Hexagonal Mo2GaSi from first principles

Mo2GaSi was built from Ta2GaC (P63/mmc) by replacing C by Si, then replacing Ta by Mo.

VASP relaxed the cell in r2SCAN, with PBE PAW potentials (Si, Ga_d, Mo_sv), a 500 eV cutoff, Gaussian smearing of 0.1 eV. That geometry also served for optB88-vdW (VASP). A copy was also relaxed with PBEsol (GPAW) and the machine-learned potential PET-OMAD-S.

Computing times, on virtual CPUs of a shared AMD EPYC server
Method | k-points | One run
r2SCAN (VASP) | 12×12×3 | not given
r2SCAN (GPAW) | 12×12×3 | 2.7 min on 4 CPUs
PBEsol (GPAW) | 12×12×3 | 2.2 min on 2 CPUs
optB88-vdW (VASP) | 12×12×3 | not given
MS-PBEl (VASP) | 12×12×3 | not given
SCAN (VASP) | 12×12×3 | not given
PET-OMAD-S | n/a | under 1 s on 1 CPU
PBEsol+DMFT (w2dynamics) | 14×14×4 | not given
One run is the wall time to compute the 8-atom cell from scratch, at fixed geometry with those k-points, plus any analysis of its bands, orbitals and charges, which differs between methods. DMFT's k-points and times are for primitive cells, which can have fewer atoms, and one run covers its bands and all the iterations of its loop.

The density of states is a broadened average over interpolated bands, and can be 20% or more from the value at the Fermi level itself.

The crystal is hexagonal (P63/mmc). Its primitive cell in extended XYZ format, in Å:
8
Lattice="3.5127 0 0 -1.7564 3.0421 0 0 0 12.0558" pbc="T T T"
Si 0 0 0
Si 0 0 6.028
Ga 0 2.028 3.014
Ga 1.756 1.014 9.042
Mo 0 2.028 7.316
Mo 1.756 1.014 4.74
Mo 1.756 1.014 1.288
Mo 0 2.028 10.768

Property | r2SCAN | PBEsol | PET-OMAD-S | optB88-vdW
Formation energy (eV/atom) | 0.080 | 0.065 | 0.059 | n/a
Volume per atom (Å³) | 16.10 | 15.85 | 15.79 | n/a
Bulk modulus (GPa) | n/a | n/a | 174 | n/a
Density of states at E_F (states/eV per atom) | 0.50 | 0.61 | n/a | 0.59

It has no band gap in r2SCAN, and the states at the Fermi level are mainly Mo d. Dynamical mean-field theory (PBEsol+DMFT in w2dynamics; U = 3.2 eV and J = 0.53 eV on Mo d) describes the paramagnet at 600 K. Such results depend on U and J. The paramagnet is a Fermi liquid. It has a mass enhancement of 1.1 and no large unscreened d moment.

At 0 K, PET-OMAD-S finds no imaginary vibration in a supercell of 32 atoms. In r2SCAN it is unstable against its elements.